Triclinic C4H6N4O3Te2 from first principles

This crystal was derived from C4H6N4O3S2 (P-1) by replacing S by Te.

Our DFT code relaxed the cell in r2SCAN+D3(BJ), with our DFT code's soft PAW datasets, plane waves to 500 eV, Gaussian smearing of 0.02 eV. A copy was also relaxed with the hybrid HSE06+D3(BJ) (our DFT code).

Computing times, on virtual CPUs of a shared AMD EPYC server
Method | k-points | One run
r2SCAN+D3(BJ) (our DFT code) | 4×3×3 | 55 s on 2 CPUs
r2SCAN+D3(BJ) (VASP) | 4×3×3 | not given
TASK (VASP) | 4×3×3 | not given
r2SCAN+D4 (our DFT code) | 4×3×3 | 35 s on 2 CPUs
HSEsol (our DFT code) | 3×2×2 | 90 s on 2 CPUs
HSE06+D3(BJ) (our DFT code) | 3×2×2 | 96 s on 2 CPUs
One run is the wall time to compute the 38-atom cell from scratch, at fixed geometry with those k-points, plus any analysis of its bands, orbitals and charges, which differs between methods. Semilocal runs correct the energies, forces and stresses of HSEsol (our DFT code) and HSE06+D3(BJ) (our DFT code) for a coarse k-mesh, and a single run's time leaves them out.

Spin-orbit coupling is left out of the properties listed below, though the crystal holds Te. The formation energy's elemental references include diamond-cubic C. HSE06+D3(BJ) (our DFT code): In tests on layered crystals, this functional made a layer's own lattice about 1% too small, and put the layers about 3% too close. The HSE06+D3(BJ) k-mesh is coarse, which can put its gap about 0.05 eV off.

The crystal is triclinic, P-1 (No. 2), with a = 5.509 Å, b = 9.089 Å, c = 9.983 Å, α = 106.8°, β = 97.4°, γ = 100.1°. Its sites are H 2i (0.537, 0.825, 0.006), 2i (0.580, 0.363, 0.104), 2i (0.058, 0.782, 0.151), 2i (0.816, 0.636, 0.021), 2i (0.024, 0.579, 0.135), 2i (0.028, 0.102, 0.632); C 2i (0.584, 0.170, 0.354), 2i (0.321, 0.176, 0.542), 2i (0.251, 0.319, 0.768), 2i (0.076, 0.328, 0.871); N 2i (0.624, 0.258, 0.051), 2i (0.390, 0.054, 0.322), 2i (0.247, 0.056, 0.423), 2i (0.189, 0.190, 0.648); O 2i (0.561, 0.576, 0.216), 2i (0.075, 0.325, 0.279), 2i (0.195, 0.021, 0.903); Te 2i (0.360, 0.659, 0.447), 2i (0.791, 0.177, 0.192).

Band gap (eV): r2SCAN+D3(BJ) gives 2.76, HSE06+D3(BJ) gives 3.48
Formation energy (eV/atom): r2SCAN+D3(BJ) gives −0.107, HSE06+D3(BJ) gives −0.067
Volume per atom (Å³): r2SCAN+D3(BJ) gives 12.17, HSE06+D3(BJ) gives 12.24

In r2SCAN+D3(BJ) the gap is direct; the valence edge is mainly Te p and N p. The machine-learned potential SevenNet-l3i5+D3(BJ) has no result, as it relaxes the crystal to another structure.